Relaxed structures: Sr2CeIrO6

One point defect at a time was put into Sr2CeIrO6: Ce vacancy; Sr-on-Ir antisite. The perfect cell has 40 atoms. Its lattice was held, and the atoms relaxed.

A neutral Ce vacancy in Sr2CeIrO6 (P21/c), 40-atom cell, spin-polarized, relaxed in PBEsol (doubtful):
{"group": "P-1", "cell": {"a": 8.226, "b": 8.226, "c": 9.991, "alpha": 113.68, "beta": 113.68, "gamma": 90.53}, "sites": [["Ce", "1g", 0, 0.5, 0.5], ["Ce", "2i", 0.2464, 0.2379, 0.9986], ["Ir", "1b", 0, 0, 0.5], ["Ir", "1h", 0.5, 0.5, 0.5], ["Ir", "2i", 0.2486, 0.7402, 0.9933], ["O", "2i", 0.03, 0.2194, 0.4654], ["O", "2i", 0.0359, 0.7327, 0.041], ["O", "2i", 0.1019, 0.5715, 0.7643], ["O", "2i", 0.1708, 0.1356, 0.7364], ["O", "2i", 0.191, 0.9529, 0.9534], ["O", "2i", 0.1995, 0.9292, 0.4573], ["O", "2i", 0.2796, 0.56, 0.5329], ["O", "2i", 0.3056, 0.5232, 0.0343], ["O", "2i", 0.3393, 0.3434, 0.2641], ["O", "2i", 0.394, 0.8872, 0.218], ["O", "2i", 0.461, 0.7546, 0.948], ["O", "2i", 0.4816, 0.2962, 0.5403], ["Sr", "2i", 0.1755, 0.6235, 0.2592], ["Sr", "2i", 0.1796, 0.0864, 0.2799], ["Sr", "2i", 0.3622, 0.8903, 0.7287], ["Sr", "2i", 0.3673, 0.3842, 0.7512]]}

A neutral Sr-on-Ir antisite in Sr2CeIrO6 (P21/c), 40-atom cell, spin-polarized, relaxed in PBEsol:
{"group": "P-1", "cell": {"a": 8.226, "b": 8.226, "c": 9.991, "alpha": 113.68, "beta": 113.68, "gamma": 90.53}, "sites": [["Ce", "1a", 0, 0, 0], ["Ce", "1e", 0.5, 0.5, 0], ["Ce", "2i", 0.2532, 0.7473, 0.5063], ["Ir", "1c", 0, 0.5, 0], ["Ir", "2i", 0.2474, 0.2489, 0.4981], ["O", "2i", 0.0387, 0.3095, 0.5471], ["O", "2i", 0.0656, 0.285, 0.0314], ["O", "2i", 0.0699, 0.1069, 0.2713], ["O", "2i", 0.1463, 0.6515, 0.2391], ["O", "2i", 0.2169, 0.5358, 0.9707], ["O", "2i", 0.236, 0.0332, 0.5392], ["O", "2i", 0.2567, 0.4542, 0.4461], ["O", "2i", 0.2707, 0.9908, 0.0786], ["O", "2i", 0.3328, 0.7684, 0.7359], ["O", "2i", 0.4086, 0.2301, 0.9255], ["O", "2i", 0.415, 0.3982, 0.7255], ["O", "2i", 0.4612, 0.1917, 0.4561], ["Sr", "1d", 0.5, 0, 0], ["Sr", "2i", 0.0873, 0.6291, 0.7474], ["Sr", "2i", 0.0975, 0.1561, 0.7416], ["Sr", "2i", 0.3828, 0.3532, 0.2481], ["Sr", "2i", 0.3996, 0.853, 0.2601]]}
